Relaxed structures: NbO

Hydrostatic pressure was applied to NbO. The atoms and the lattice relaxed at each pressure.

NbO (Pm-3m), relaxed in BEEF-vdW (VASP):
{"group": "Pm-3m", "cell": {"a": 4.244}, "sites": [["Nb", "3c", 0, 0.5, 0.5], ["O", "3d", 0, 0, 0.5]]}

NbO (Pm-3m), relaxed in r2SCAN+D3(BJ) (our DFT code):
{"group": "Pm-3m", "cell": {"a": 4.204}, "sites": [["Nb", "3c", 0, 0.5, 0.5], ["O", "3d", 0, 0, 0.5]]}

NbO (Pm-3m), at 2.5 GPa, relaxed in r2SCAN (our DFT code):
{"group": "Pm-3m", "cell": {"a": 4.204}, "sites": [["Nb", "3c", 0, 0.5, 0.5], ["O", "3d", 0, 0, 0.5]]}

NbO (Pm-3m), at 2.5 GPa, relaxed in PBEsol (our DFT code):
{"group": "Pm-3m", "cell": {"a": 4.178}, "sites": [["Nb", "3c", 0, 0.5, 0.5], ["O", "3d", 0, 0, 0.5]]}

NbO (Pm-3m), at 2.5 GPa, relaxed in BEEF-vdW (VASP):
{"group": "Pm-3m", "cell": {"a": 4.229}, "sites": [["Nb", "3c", 0, 0.5, 0.5], ["O", "3d", 0, 0, 0.5]]}

NbO (Pm-3m), at 2.5 GPa, relaxed in r2SCAN+D3(BJ) (our DFT code):
{"group": "Pm-3m", "cell": {"a": 4.191}, "sites": [["Nb", "3c", 0, 0.5, 0.5], ["O", "3d", 0, 0, 0.5]]}

NbO (Pm-3m), at 5 GPa, relaxed in r2SCAN (our DFT code):
{"group": "Pm-3m", "cell": {"a": 4.191}, "sites": [["Nb", "3c", 0, 0.5, 0.5], ["O", "3d", 0, 0, 0.5]]}

NbO (Pm-3m), at 5 GPa, relaxed in PBEsol (our DFT code):
{"group": "Pm-3m", "cell": {"a": 4.166}, "sites": [["Nb", "3c", 0, 0.5, 0.5], ["O", "3d", 0, 0, 0.5]]}

NbO (Pm-3m), at 5 GPa, relaxed in BEEF-vdW (VASP):
{"group": "Pm-3m", "cell": {"a": 4.215}, "sites": [["Nb", "3c", 0, 0.5, 0.5], ["O", "3d", 0, 0, 0.5]]}

NbO (Pm-3m), at 5 GPa, relaxed in r2SCAN+D3(BJ) (our DFT code):
{"group": "Pm-3m", "cell": {"a": 4.179}, "sites": [["Nb", "3c", 0, 0.5, 0.5], ["O", "3d", 0, 0, 0.5]]}

NbO (Pm-3m), at 7.5 GPa, relaxed in r2SCAN (our DFT code):
{"group": "Pm-3m", "cell": {"a": 4.179}, "sites": [["Nb", "3c", 0, 0.5, 0.5], ["O", "3d", 0, 0, 0.5]]}

NbO (Pm-3m), at 7.5 GPa, relaxed in PBEsol (our DFT code):
{"group": "Pm-3m", "cell": {"a": 4.154}, "sites": [["Nb", "3c", 0, 0.5, 0.5], ["O", "3d", 0, 0, 0.5]]}

NbO (Pm-3m), at 7.5 GPa, relaxed in BEEF-vdW (VASP):
{"group": "Pm-3m", "cell": {"a": 4.202}, "sites": [["Nb", "3c", 0, 0.5, 0.5], ["O", "3d", 0, 0, 0.5]]}

NbO (Pm-3m), at 7.5 GPa, relaxed in r2SCAN+D3(BJ) (our DFT code):
{"group": "Pm-3m", "cell": {"a": 4.167}, "sites": [["Nb", "3c", 0, 0.5, 0.5], ["O", "3d", 0, 0, 0.5]]}

NbO (Pm-3m), at 10 GPa, relaxed in r2SCAN (our DFT code):
{"group": "Pm-3m", "cell": {"a": 4.167}, "sites": [["Nb", "3c", 0, 0.5, 0.5], ["O", "3d", 0, 0, 0.5]]}

NbO (Pm-3m), at 10 GPa, relaxed in PBEsol (our DFT code):
{"group": "Pm-3m", "cell": {"a": 4.142}, "sites": [["Nb", "3c", 0, 0.5, 0.5], ["O", "3d", 0, 0, 0.5]]}

NbO (Pm-3m), at 10 GPa, relaxed in BEEF-vdW (VASP):
{"group": "Pm-3m", "cell": {"a": 4.189}, "sites": [["Nb", "3c", 0, 0.5, 0.5], ["O", "3d", 0, 0, 0.5]]}

NbO (Pm-3m), at 10 GPa, relaxed in r2SCAN+D3(BJ) (our DFT code):
{"group": "Pm-3m", "cell": {"a": 4.155}, "sites": [["Nb", "3c", 0, 0.5, 0.5], ["O", "3d", 0, 0, 0.5]]}
